Relaxed structures: TiMoN2

Films of TiMoN2 were cut with (10-10) or (11-20) faces. Each has the bulk's composition, and bare surfaces. The in-plane lattice was held at the bulk's, and all atoms relaxed.

The (10-10) surface of TiMoN2 (P-3m1), 9.8 Å film, relaxed in LDA (VASP):
16
Lattice="5.5001 0 0 0 2.8166 0 0 0 21.9433" pbc="T T F"
N 4.097 0 6.704
Ti 5.353 1.408 7.238
Mo 2.772 1.408 7.47
N 1.286 0 7.979
N 4.212 1.408 8.969
Mo 2.746 0 9.694
Ti 0.017 0 9.766
N 1.361 1.408 10.578
N 4.14 0 11.365
Mo 2.755 1.408 12.249
Ti 5.483 1.408 12.177
N 1.288 0 12.974
N 4.214 1.408 13.964
Mo 2.728 0 14.473
Ti 0.147 0 14.705
N 1.403 1.408 15.239

The (11-20) surface of TiMoN2 (P-3m1), 9.9 Å film, relaxed in LDA (VASP):
28
Lattice="5.5001 0 0 0 4.8784 0 0 0 21.4493" pbc="T T F"
N 1.345 0.962 6.585
Ti 0 2.439 6.563
N 4.155 3.916 6.585
Mo 2.75 2.439 6.767
Ti 0 0 7.791
Mo 2.75 0 7.85
N 4.218 1.604 7.87
N 1.282 3.275 7.87
N 1.316 0.807 9.317
Ti 0 2.439 9.35
Mo 2.75 2.439 9.301
N 4.184 4.071 9.317
Ti 0 0 10.725
Mo 2.75 0 10.725
N 4.141 1.639 10.725
N 1.359 3.24 10.725
N 1.316 0.807 12.133
Ti 0 2.439 12.1
Mo 2.75 2.439 12.148
N 4.184 4.071 12.133
Mo 2.75 0 13.599
N 4.218 1.604 13.579
N 1.282 3.275 13.579
Ti 0 0 13.659
Mo 2.75 2.439 14.682
N 1.345 0.962 14.864
Ti 0 2.439 14.886
N 4.155 3.916 14.864
